Hf2H4Se3S (Cm)

This crystal was built from HfH2Se2 (C2/m) by replacing 25% of the Se by S in an ordered pattern.

How was it computed?
The geometry is from r2SCAN+D3(BJ) (our DFT code, 500 eV cutoff) under symmetry constraints. Single-point runs followed with G0W0@PBEsol (VASP).

Computing times, on virtual CPUs of a shared AMD EPYC server
Method | k-points | One run
r2SCAN+D3(BJ) (our DFT code) | 7×4×7 | 2.1 min on 1 CPU
r2SCAN+D3(BJ)-ATM (our DFT code) | 7×4×7 | 2.1 min on 2 CPUs
TASK (VASP) | 7×4×7 | not given
HSEsol (VASP) | 4×3×4 | not given
HSE06+D3(BJ) (our DFT code) | 4×3×4 | 67 s on 2 CPUs
G0W0@PBEsol (VASP) | 4×2×4 | not given
One run is the wall time to compute the 10-atom cell from scratch, at fixed geometry with those k-points, plus any analysis of its bands, orbitals and charges, which differs between methods. Semilocal runs correct the energies, forces and stresses of HSE06+D3(BJ) (our DFT code) for a coarse k-mesh, and a single run's time leaves them out.

The G0W0@PBEsol gap is rough, as its basis and k-mesh aren't fully converged. The formation energy's elemental references include the S8 molecule.

Where are the atoms?
The crystal is monoclinic (Cm). Its primitive cell in JSON:
{"lattice_angstrom": [[0.0, 3.7272, 0.0], [-6.4428, 0.0, -0.0711], [3.0156, 1.8636, 8.6269]], "species": ["H", "H", "H", "H", "S", "Se", "Se", "Se", "Hf", "Hf"], "fractional": [[0.7373, 0.1826, 0.5254], [0.235, 0.7457, 0.53], [0.7615, 0.255, 0.4771], [0.2604, 0.8148, 0.4792], [0.583, 0.0874, 0.8339], [0.0943, 0.5766, 0.8114], [0.9106, 0.4223, 0.1789], [0.4117, 0.9192, 0.1767], [0.0035, 0.0002, 0.993], [0.5028, 0.4962, 0.9944]]}

What is known of its stability?
At 0 K, r2SCAN+D3(BJ) finds it unstable, with imaginary vibration at the zone centre (down to 97i cm⁻¹), though the hybrid HSE06+D3(BJ) in our DFT code finds no imaginary vibration at the zone centre.

What does the calculation predict?
Property | r2SCAN+D3(BJ) | G0W0@PBEsol
Band gap (eV) | 0.98 | 1.66
Formation energy (eV/atom) | −0.960 | n/a
Volume per atom (Å³) | 20.64 | n/a

In r2SCAN+D3(BJ) the gap is nearly direct in this ordered cell; the valence edge is mainly Se p; the conduction edge is mainly Hf d. The machine-learned potential SevenNet-0+D3(BJ) disagrees on the volume per atom, giving 17.27 Å³.